HfNbCSb (P-3m1)

This crystal was built from HfNbCSn (P-3m1) by replacing Sn by Sb.

r2SCAN: meta-GGA DFT (VASP), gave the structure
PBEsol: plane-wave DFT (GPAW), relaxed for itself
PET-OMAD-S: machine-learned potential, relaxed for itself
SOGGA: plane-wave DFT (VASP), relaxed for itself

Computing times, on virtual CPUs of a shared Intel Xeon server
Method | k-points | One run
r2SCAN (VASP) | 14×14×3 | not given
PBEsol (GPAW) | 14×14×3 | 3.1 min on 2 CPUs
SOGGA (VASP) | 14×14×3 | not given
PET-OMAD-S | n/a | under 1 s on 1 CPU
PBEsol+DMFT (w2dynamics) | 12×12×2 | not given
One run is the wall time to compute the 8-atom cell from scratch, at fixed geometry with those k-points, plus any analysis of its bands, orbitals and charges, which differs between methods. DMFT's k-points and times are for primitive cells, which can have fewer atoms, and one run covers its bands and all the iterations of its loop.

The formation energy's elemental references include diamond-cubic C. SOGGA is a GGA for solids, which keeps the gradient expansion to second order. The density of states is a broadened average over interpolated bands, and can be 20% or more from the value at the Fermi level itself.

The crystal is trigonal (P-3m1). Its primitive cell in POSCAR format:
HfNbCSb
1.0
3.4065 0 0
-1.7033 2.9501 0
0 0 13.1919
C Nb Sb Hf
2 2 2 2
Direct
0 0 0
0 0 0.5
0.3333 0.6667 0.4173
0.6667 0.3333 0.5827
0.3333 0.6667 0.7408
0.6667 0.3333 0.2592
0.3333 0.6667 0.0906
0.6667 0.3333 0.9094

Formation energy (eV/atom): r2SCAN gives −0.708, PBEsol gives −0.684, PET-OMAD-S gives −0.683, SOGGA gives −0.705
Volume per atom (Å³): r2SCAN gives 16.57, PBEsol gives 16.18, PET-OMAD-S gives 16.24, SOGGA gives 16.04
Bulk modulus (GPa): PET-OMAD-S gives 160
Density of states at E_F (states/eV per atom): r2SCAN gives 0.39, PBEsol gives 0.42, SOGGA gives 0.43

It has no band gap in r2SCAN, and the states at the Fermi level are mainly Nb d and Hf d. Dynamical mean-field theory (PBEsol+DMFT in w2dynamics; U = 3 eV and J = 0.48 eV on Nb d; a static U of 2 eV on Sb p) describes the paramagnet at 600 K. Such results depend on U and J, and some true Mott insulators stay metals. The paramagnet is a Fermi liquid. It has a mass enhancement of 1.0 and no large unscreened d moment.

At 0 K, PET-OMAD-S finds no imaginary vibration in a supercell of 32 atoms.